Relaxed structures: TiSiO4

The amount of F in TiSiO4 was varied, by putting it in place of one O atom (next to 1 Si and 2 Ti) in cells of 24, 12 and 6 atoms. In each cell the atoms and the lattice relaxed.

F substituting for O (next to 1 Si and 2 Ti) in TiSiO4 (Cmmm), 6.25% F, spin-polarized, relaxed in PBEsol (Quantum ESPRESSO):
{"group": "Imm2", "cell": {"a": 6.289, "b": 11.067, "c": 6.34}, "sites": [["F", "2b", 0, 0.5, 0.2905], ["O", "2a", 0, 0, 0.2816], ["O", "2a", 0, 0, 0.7179], ["O", "2b", 0, 0.5, 0.701], ["O", "4d", 0, 0.25, 0.7166], ["O", "4d", 0, 0.2513, 0.2873], ["O", "8e", 0.1819, 0.3777, 0.0001], ["O", "8e", 0.1848, 0.1257, 0.0002], ["Si", "2a", 0, 0, 0.9991], ["Si", "2b", 0, 0.5, 0.9729], ["Si", "4d", 0, 0.2501, 0.0051], ["Ti", "4d", 0, 0.1193, 0.4989], ["Ti", "4d", 0, 0.3639, 0.51]]}

F substituting for O (next to 1 Si and 2 Ti) in TiSiO4 (Cmmm), 12.5% F, spin-polarized, relaxed in PBEsol (Quantum ESPRESSO):
12
Lattice="-3.143 -3.2235 -2.7563 -3.143 3.2235 -2.7563 3.143 3.2235 -2.7563" pbc="T T T"
O -1.994 3.227 -6.86
O -3.143 1.314 -5.513
Si -3.143 3.018 -5.513
O -1.994 3.227 -4.165
Ti 0 3.279 -4.235
O -1.149 0.003 -4.104
Ti -3.143 0.055 -4.034
Si -3.143 -3.17 -2.756
O -3.143 -1.402 -2.756
O -3.143 1.458 -2.756
F 0 1.883 -2.756
O -1.149 0.003 -1.409

F substituting for O (next to 1 Si and 2 Ti) in TiSiO4 (Cmmm), 25% F, spin-polarized, relaxed in PBEsol (Quantum ESPRESSO) (doubtful):
6
Lattice="0 0 -2.6588 -3.1504 -3.4319 0 -3.1504 3.4319 0" pbc="T T T"
O -5.156 0.007 -1.329
O -1.145 0.007 -1.329
Ti -3.15 0.111 -1.329
F -3.15 -1.455 0
O -3.15 1.533 0
Si -3.15 3.23 0
